Trigonal Hf3Zr2C5 from first principles

The starting structure is that of HfC (Fm-3m), with 2/5 of the Hf replaced by Zr in one ordered arrangement.

The geometry is from PBE (VASP, 520 eV cutoff) under symmetry constraints. Values from the machine-learned potential PET-OMAD-S follow a separate relaxation.

Computing times, on virtual CPUs of a shared server
Method | k-points | One run
PBE (VASP) | 10×10×2 | 3.4 min on 1 CPU
r2SCAN+SOC (VASP) | 10×10×2 | 6.6 min on 16 CPUs
PET-OMAD-S | n/a | under 1 s on 1 CPU
One run is the wall time to compute the 10-atom cell from scratch, at fixed geometry with those k-points, plus any analysis of its bands, orbitals and charges, which differs between methods.

The density of states is a broadened average over interpolated bands, and can be 20% or more from the value at the Fermi level itself. The formation energy's elemental references include diamond-cubic C.

{"space_group": "R-3m (No. 166, hexagonal axes)", "abc_angstrom": [3.304, 3.304, 40.473], "angles": [90, 90, 120], "sites": [["C", "6c", 0, 0, 0.1997], ["C", "6c", 0, 0, 0.401], ["C", "3a", 0, 0, 0], ["Zr", "6c", 0, 0, 0.2996], ["Hf", "6c", 0, 0, 0.1005], ["Hf", "3b", 0, 0, 0.5]]}

Formation energy (eV/atom): PBE gives −0.975, PET-OMAD-S gives −0.979
Bulk modulus (GPa): PBE gives 233, PET-OMAD-S gives 225
Density of states within 0.4 eV of E_F (states/eV per atom): PBE gives 0.15
Shear modulus (GPa): PBE gives 176, PET-OMAD-S gives 154

At 0 K, PBE finds no imaginary vibration at the zone centre.